Relaxed structures: PbAl2O4

In PbAl2O4, one Al atom in 12 was replaced by Si, Ga or Ge. All runs used one cell of 42 atoms, in which the atoms and the lattice relaxed.

Si substituting for Al in PbAl2O4 (Ama2), 1 in 12, relaxed in PBEsol:
42
Lattice="8.5025 -0.0104 0.001 0.0065 -4.5865 7.5787 0.0048 -4.5985 -7.5858" pbc="T T T"
Si 4.762 -6.164 -4.899
Al 8.005 -6.174 -4.916
Al 0.471 -3.059 -4.89
Al 3.788 -3.061 -4.932
O 6.312 -6.324 -4.375
O 4.289 -4.679 -4.423
O 2.142 -2.958 -4.311
O 8.435 -4.613 -4.242
Al 0.466 -7.6 -2.386
Al 3.822 -7.577 -2.398
Pb 6.458 -4.742 -2.436
Pb 2.104 -4.372 -2.443
Al 4.724 -1.595 -2.358
Al 8.048 -1.584 -2.386
O 2.143 -7.462 -1.85
O 6.393 -1.765 -1.787
O 4.717 -6.282 -1.6
O 8.077 -6.309 -1.58
O 0.454 -2.87 -1.589
O 3.804 -2.852 -1.521
Pb 6.502 -0.129 -0.093
Pb 2.17 -8.963 -0.047
Al 4.729 -6.168 0.153
Al 8.055 -6.181 0.183
Al 0.462 -2.995 0.17
Al 3.771 -3.037 0.232
O 6.389 -6.351 0.757
O 0.041 -4.593 0.801
O 4.269 -4.609 0.82
O 2.11 -2.852 0.792
O 0.454 -7.497 0.93
O 3.8 -7.473 0.901
O 8.043 -1.699 0.919
O 4.692 -1.748 1.061
Pb 6.32 -4.836 2.535
Pb 1.95 -4.476 2.483
O 8.133 -6.299 3.444
O 0.358 -2.889 3.449
O 3.887 -2.735 3.432
O 4.728 -6.408 3.473
O 4.299 -4.566 5.754
O 8.464 -4.58 5.843

Ga substituting for Al in PbAl2O4 (Ama2), 1 in 12, relaxed in PBEsol:
42
Lattice="8.4742 0.0055 0.0009 -0.0021 -4.6102 7.659 -0.0038 -4.6135 -7.661" pbc="T T T"
Ga 4.674 -6.207 -4.964
Al 8.028 -6.197 -4.941
Al 0.452 -3.021 -4.949
Al 3.775 -2.998 -4.934
O 0 -4.609 -4.362
O 6.39 -6.379 -4.281
O 4.249 -4.562 -4.277
O 2.111 -2.875 -4.34
Pb 6.345 -4.879 -2.554
Pb 2.113 -4.351 -2.576
Al 0.458 -7.635 -2.389
Al 3.768 -7.647 -2.373
Al 4.691 -1.583 -2.386
Al 8.015 -1.584 -2.4
O 2.112 -7.496 -1.761
O 6.355 -1.726 -1.795
O 4.698 -6.363 -1.594
O 8.007 -6.352 -1.593
O 0.47 -2.861 -1.6
O 3.759 -2.874 -1.616
Pb 2.119 -8.959 0.001
Pb 6.374 -0.242 -0.041
Al 3.765 -3.033 0.139
Al 4.694 -6.2 0.163
Al 8.014 -6.189 0.161
Al 0.454 -3.017 0.157
O 4.232 -4.61 0.744
O 8.47 -4.599 0.748
O 6.354 -6.335 0.769
O 2.115 -2.877 0.766
O 4.709 -1.724 0.871
O 0.467 -7.473 0.954
O 3.774 -7.482 0.967
O 8.001 -1.738 0.962
Pb 6.348 -4.863 2.538
Pb 2.094 -4.368 2.525
O 4.689 -6.32 3.512
O 7.999 -6.344 3.502
O 0.497 -2.861 3.514
O 3.731 -2.933 3.527
O 4.233 -4.615 5.89
O 8.466 -4.605 5.853

Ge substituting for Al in PbAl2O4 (Ama2), 1 in 12, relaxed in PBEsol:
42
Lattice="8.5106 -0.0081 -0.0023 0.0023 -4.6069 7.6188 0.0065 -4.6146 -7.6234" pbc="T T T"
Ge 4.741 -6.185 -4.935
Al 8.051 -6.201 -4.937
Al 0.464 -3.054 -4.915
Al 3.779 -3.01 -4.935
O 6.386 -6.412 -4.297
O 4.303 -4.596 -4.31
O 8.474 -4.627 -4.287
O 2.129 -2.912 -4.319
Pb 2.108 -4.389 -2.51
Al 0.479 -7.637 -2.384
Al 3.807 -7.631 -2.369
Pb 6.462 -4.797 -2.449
Al 4.719 -1.586 -2.369
Al 8.049 -1.592 -2.403
O 2.14 -7.494 -1.801
O 6.39 -1.739 -1.809
O 8.085 -6.354 -1.585
O 4.724 -6.337 -1.603
O 0.435 -2.884 -1.606
O 3.802 -2.876 -1.582
Pb 6.499 -0.132 -0.101
Pb 2.166 -9 -0.01
Al 4.733 -6.199 0.149
Al 8.067 -6.207 0.174
Al 3.769 -3.068 0.164
Al 0.454 -3.016 0.15
O 6.397 -6.361 0.747
O 0.038 -4.615 0.78
O 4.274 -4.625 0.775
O 2.115 -2.888 0.751
O 0.46 -7.509 0.946
O 3.799 -7.481 0.933
O 4.704 -1.743 0.93
O 8.054 -1.727 0.934
Pb 6.344 -4.879 2.535
Pb 1.979 -4.437 2.489
O 4.705 -6.353 3.491
O 8.093 -6.338 3.462
O 0.427 -2.883 3.481
O 3.8 -2.857 3.478
O 4.273 -4.599 5.838
O 8.491 -4.611 5.843
